Relaxed structures: K2Tl3InBr6

In K2Tl3InBr6, every Br atom was replaced by Cl or I. Each began in the structure of K2Tl3InBr6, and the atoms and the lattice relaxed within its symmetry.

K2Tl3InBr6 (C2), relaxed in r2SCAN+SOC:
{"group": "C2", "cell": {"a": 8.119, "b": 14.142, "c": 8.119, "beta": 109.46}, "sites": [["Br", "4c", 0.2487, 0.9994, 0.7487], ["Br", "4c", 0.2489, 0.8371, 0.2507], ["Br", "4c", 0.2499, 0.1631, 0.2498], ["In", "2b", 0, 0.8341, 0.5], ["K", "2a", 0, 0, 0], ["K", "2b", 0, 0.5002, 0.5], ["Tl", "2a", 0, 0.3324, 0], ["Tl", "2a", 0, 0.6666, 0], ["Tl", "2b", 0, 0.1676, 0.5]]}

K2Tl3InBr6 (C2), relaxed in HSE06:
{"group": "C2", "cell": {"a": 8.218, "b": 14.286, "c": 8.219, "beta": 109.37}, "sites": [["Br", "4c", 0.2485, 0.9991, 0.7485], ["Br", "4c", 0.2486, 0.8371, 0.2508], ["Br", "4c", 0.2498, 0.6632, 0.7501], ["In", "2b", 0, 0.8344, 0.5], ["K", "2a", 0, 0, 0], ["K", "2b", 0, 0.5002, 0.5], ["Tl", "2a", 0, 0.3327, 0], ["Tl", "2a", 0, 0.6664, 0], ["Tl", "2b", 0, 0.1673, 0.5]]}

K2Tl3InCl6 (C2), relaxed in PBEsol:
{"group": "C2", "cell": {"a": 7.695, "b": 13.398, "c": 7.696, "beta": 109.44}, "sites": [["Cl", "4c", 0.2481, 0.999, 0.7481], ["Cl", "4c", 0.2482, 0.8382, 0.2509], ["Cl", "4c", 0.2499, 0.6623, 0.7502], ["In", "2b", 0, 0.8341, 0.5], ["K", "2a", 0, 0, 0], ["K", "2b", 0, 0.5003, 0.5], ["Tl", "2a", 0, 0.3323, 0], ["Tl", "2a", 0, 0.6667, 0], ["Tl", "2b", 0, 0.1678, 0.5]]}

K2Tl3InCl6 (C2), relaxed in r2SCAN+SOC:
{"group": "C2", "cell": {"a": 7.782, "b": 13.604, "c": 7.782, "beta": 109.55}, "sites": [["Cl", "4c", 0.2474, 0.999, 0.7471], ["Cl", "4c", 0.2485, 0.1599, 0.2481], ["Cl", "4c", 0.2486, 0.84, 0.2507], ["In", "2b", 0, 0.8349, 0.5], ["K", "2a", 0, 0.9996, 0], ["K", "2b", 0, 0.5007, 0.5], ["Tl", "2a", 0, 0.3314, 0], ["Tl", "2a", 0, 0.6671, 0], ["Tl", "2b", 0, 0.1686, 0.5]]}

K2Tl3InCl6 (C2), relaxed in HSE06:
{"group": "C2", "cell": {"a": 7.886, "b": 13.74, "c": 7.886, "beta": 109.4}, "sites": [["Cl", "4c", 0.2476, 0.9988, 0.7472], ["Cl", "4c", 0.2484, 0.8398, 0.2508], ["Cl", "4c", 0.2489, 0.1602, 0.2484], ["In", "2b", 0, 0.8355, 0.5], ["K", "2a", 0, 0.9997, 0], ["K", "2b", 0, 0.5007, 0.5], ["Tl", "2a", 0, 0.332, 0], ["Tl", "2a", 0, 0.6667, 0], ["Tl", "2b", 0, 0.1678, 0.5]]}

K2Tl3InI6 (C2), relaxed in PBEsol:
{"group": "C2", "cell": {"a": 8.458, "b": 14.704, "c": 8.458, "beta": 109.34}, "sites": [["I", "4c", 0.2483, 0.8314, 0.2506], ["I", "4c", 0.2485, 0.6694, 0.7485], ["I", "4c", 0.2488, 0.9992, 0.7489], ["In", "2b", 0, 0.8345, 0.5], ["K", "2a", 0, 0.0006, 0], ["K", "2b", 0, 0.4997, 0.5], ["Tl", "2a", 0, 0.334, 0], ["Tl", "2a", 0, 0.6649, 0], ["Tl", "2b", 0, 0.1662, 0.5]]}

K2Tl3InI6 (C2), relaxed in r2SCAN+SOC:
{"group": "C2", "cell": {"a": 8.616, "b": 14.978, "c": 8.616, "beta": 109.4}, "sites": [["I", "4c", 0.249, 0.8332, 0.2505], ["I", "4c", 0.2492, 0.6672, 0.7492], ["I", "4c", 0.2492, 0.9995, 0.7493], ["In", "2b", 0, 0.834, 0.5], ["K", "2a", 0, 0.0003, 0], ["K", "2b", 0, 0.4999, 0.5], ["Tl", "2a", 0, 0.3334, 0], ["Tl", "2a", 0, 0.6658, 0], ["Tl", "2b", 0, 0.1667, 0.5]]}

K2Tl3InI6 (C2), relaxed in HSE06:
{"group": "C2", "cell": {"a": 8.701, "b": 15.11, "c": 8.702, "beta": 109.36}, "sites": [["I", "4c", 0.2486, 0.8335, 0.2507], ["I", "4c", 0.2489, 0.9993, 0.749], ["I", "4c", 0.249, 0.6671, 0.7491], ["In", "2b", 0, 0.834, 0.5], ["K", "2a", 0, 0.0003, 0], ["K", "2b", 0, 0.4999, 0.5], ["Tl", "2a", 0, 0.3334, 0], ["Tl", "2a", 0, 0.6659, 0], ["Tl", "2b", 0, 0.1667, 0.5]]}

K2Tl3InCl6 (C2), held on the lattice of K2Tl3InBr6, relaxed in r2SCAN:
{"group": "C2", "cell": {"a": 8.132, "b": 14.167, "c": 8.132, "beta": 109.51}, "sites": [["Cl", "4c", 0.231, 0.9982, 0.7246], ["Cl", "4c", 0.2366, 0.1575, 0.2324], ["Cl", "4c", 0.2456, 0.8377, 0.2417], ["In", "2b", 0, 0.8504, 0.5], ["K", "2a", 0, 0.9969, 0], ["K", "2b", 0, 0.5032, 0.5], ["Tl", "2a", 0, 0.3194, 0], ["Tl", "2a", 0, 0.6747, 0], ["Tl", "2b", 0, 0.1687, 0.5]]}

K2Tl3InCl6 (C2), held on the lattice of K2Tl3InBr6, relaxed in PBEsol:
{"group": "C2", "cell": {"a": 8.008, "b": 13.918, "c": 8.009, "beta": 109.36}, "sites": [["Cl", "4c", 0.2451, 0.9983, 0.7436], ["Cl", "4c", 0.2469, 0.1648, 0.2457], ["Cl", "4c", 0.2473, 0.8347, 0.2493], ["In", "2b", 0, 0.8385, 0.5], ["K", "2a", 0, 0.9995, 0], ["K", "2b", 0, 0.501, 0.5], ["Tl", "2a", 0, 0.3301, 0], ["Tl", "2a", 0, 0.6682, 0], ["Tl", "2b", 0, 0.1671, 0.5]]}

K2Tl3InCl6 (C2), held on the lattice of K2Tl3InBr6, relaxed in r2SCAN+SOC:
{"group": "C2", "cell": {"a": 8.119, "b": 14.142, "c": 8.119, "beta": 109.46}, "sites": [["Cl", "4c", 0.2285, 0.9988, 0.7213], ["Cl", "4c", 0.2355, 0.1577, 0.2312], ["Cl", "4c", 0.2442, 0.8374, 0.2396], ["In", "2b", 0, 0.8505, 0.5], ["K", "2a", 0, 0.9969, 0], ["K", "2b", 0, 0.503, 0.5], ["Tl", "2a", 0, 0.3174, 0], ["Tl", "2a", 0, 0.6767, 0], ["Tl", "2b", 0, 0.1677, 0.5]]}

K2Tl3InCl6 (C2), held on the lattice of K2Tl3InBr6, relaxed in HSE06:
{"group": "C2", "cell": {"a": 8.219, "b": 14.285, "c": 8.219, "beta": 109.36}, "sites": [["Cl", "4c", 0.2277, 0.9989, 0.7174], ["Cl", "4c", 0.2352, 0.157, 0.2297], ["Cl", "4c", 0.2431, 0.8377, 0.2373], ["In", "2b", 0, 0.8525, 0.5], ["K", "2a", 0, 0.9973, 0], ["K", "2b", 0, 0.5029, 0.5], ["Tl", "2a", 0, 0.3155, 0], ["Tl", "2a", 0, 0.6789, 0], ["Tl", "2b", 0, 0.1656, 0.5]]}
